Relaxed structures: Sc4GeSe2S

In Sc4GeSe2S, every S atom was replaced by O, P or Te. Each began in the structure of Sc4GeSe2S, and the atoms and the lattice relaxed within its symmetry.

Sc4GeSe2S (P2/m), relaxed in PBEsol (our DFT code):
{"group": "P2/m", "cell": {"a": 6.529, "b": 3.773, "c": 6.608, "beta": 109.32}, "sites": [["Ge", "1a", 0, 0, 0], ["S", "1e", 0.5, 0.5, 0], ["Sc", "2m", 0.2585, 0, 0.7696], ["Sc", "2n", 0.2468, 0.5, 0.2365], ["Se", "1f", 0, 0.5, 0.5], ["Se", "1g", 0.5, 0, 0.5]]}

Sc4GeSe2S (P2/m), relaxed in optPBE-vdW (VASP):
{"group": "P2/m", "cell": {"a": 6.65, "b": 3.842, "c": 6.729, "beta": 109.31}, "sites": [["Ge", "1a", 0, 0, 0], ["S", "1e", 0.5, 0.5, 0], ["Sc", "2m", 0.2569, 0, 0.7711], ["Sc", "2n", 0.2442, 0.5, 0.2341], ["Se", "1f", 0, 0.5, 0.5], ["Se", "1g", 0.5, 0, 0.5]]}

Sc4GeSe2S (P2/m), relaxed in HSE06 (our DFT code):
{"group": "P2/m", "cell": {"a": 6.591, "b": 3.808, "c": 6.682, "beta": 109.32}, "sites": [["Ge", "1a", 0, 0, 0], ["S", "1e", 0.5, 0.5, 0], ["Sc", "2m", 0.2574, 0, 0.7721], ["Sc", "2n", 0.2439, 0.5, 0.2338], ["Se", "1f", 0, 0.5, 0.5], ["Se", "1g", 0.5, 0, 0.5]]}

Sc4GeSe2S (P2/m), relaxed in LDA (CP2K):
{"group": "P2/m", "cell": {"a": 6.464, "b": 3.733, "c": 6.538, "beta": 109.29}, "sites": [["Ge", "1a", 0, 0, 0], ["S", "1e", 0.5, 0.5, 0], ["Sc", "2m", 0.2588, 0, 0.7695], ["Sc", "2n", 0.2473, 0.5, 0.2369], ["Se", "1f", 0, 0.5, 0.5], ["Se", "1g", 0.5, 0, 0.5]]}

Sc4GeSe2O (P2/m), unstable to distortion according to a learned potential, relaxed in PBEsol (our DFT code):
{"group": "P2/m", "cell": {"a": 6.307, "b": 3.65, "c": 6.472, "beta": 109.02}, "sites": [["Ge", "1a", 0, 0, 0], ["O", "1e", 0.5, 0.5, 0], ["Sc", "2m", 0.2803, 0, 0.788], ["Sc", "2n", 0.2687, 0.5, 0.2196], ["Se", "1f", 0, 0.5, 0.5], ["Se", "1g", 0.5, 0, 0.5]]}

Sc4GeSe2O (P2/m), unstable to distortion according to a learned potential, relaxed in HSE06 (our DFT code):
{"group": "P2/m", "cell": {"a": 6.338, "b": 3.697, "c": 6.537, "beta": 108.96}, "sites": [["Ge", "1a", 0, 0, 0], ["O", "1e", 0.5, 0.5, 0], ["Sc", "2m", 0.2778, 0, 0.7874], ["Sc", "2n", 0.2668, 0.5, 0.2163], ["Se", "1f", 0, 0.5, 0.5], ["Se", "1g", 0.5, 0, 0.5]]}

Sc4GeSe2P (P2/m), relaxed in PBEsol (our DFT code):
{"group": "P2/m", "cell": {"a": 6.572, "b": 3.789, "c": 6.626, "beta": 109.23}, "sites": [["Ge", "1a", 0, 0, 0], ["P", "1e", 0.5, 0.5, 0], ["Sc", "2m", 0.2589, 0, 0.768], ["Sc", "2n", 0.2485, 0.5, 0.2368], ["Se", "1f", 0, 0.5, 0.5], ["Se", "1g", 0.5, 0, 0.5]]}

Sc4GeSe2P (P2/m), relaxed in HSE06 (our DFT code):
{"group": "P2/m", "cell": {"a": 6.64, "b": 3.83, "c": 6.698, "beta": 109.34}, "sites": [["Ge", "1a", 0, 0, 0], ["P", "1e", 0.5, 0.5, 0], ["Sc", "2m", 0.2582, 0, 0.7703], ["Sc", "2n", 0.2467, 0.5, 0.2337], ["Se", "1f", 0, 0.5, 0.5], ["Se", "1g", 0.5, 0, 0.5]]}

Sc4GeSe2Te (P2/m), relaxed in optPBE-vdW (VASP):
{"group": "P2/m", "cell": {"a": 6.86, "b": 3.959, "c": 6.954, "beta": 109.29}, "sites": [["Ge", "1a", 0, 0, 0], ["Sc", "2m", 0.2594, 0, 0.7788], ["Sc", "2n", 0.2434, 0.5, 0.2292], ["Se", "1e", 0.5, 0.5, 0], ["Se", "1g", 0.5, 0, 0.5], ["Te", "1f", 0, 0.5, 0.5]]}

Sc4GeSe2Te (P2/m), relaxed in HSE06 (our DFT code):
{"group": "P2/m", "cell": {"a": 6.792, "b": 3.924, "c": 6.905, "beta": 109.32}, "sites": [["Ge", "1a", 0, 0, 0], ["Sc", "2m", 0.2609, 0, 0.7802], ["Sc", "2n", 0.2429, 0.5, 0.2288], ["Se", "1e", 0.5, 0.5, 0], ["Se", "1g", 0.5, 0, 0.5], ["Te", "1f", 0, 0.5, 0.5]]}

Sc4GeSe2Te (P2/m), relaxed in LDA (CP2K):
{"group": "P2/m", "cell": {"a": 6.667, "b": 3.849, "c": 6.758, "beta": 109.23}, "sites": [["Ge", "1a", 0, 0, 0], ["Sc", "2m", 0.2621, 0, 0.7772], ["Sc", "2n", 0.247, 0.5, 0.2317], ["Se", "1e", 0.5, 0.5, 0], ["Se", "1g", 0.5, 0, 0.5], ["Te", "1f", 0, 0.5, 0.5]]}
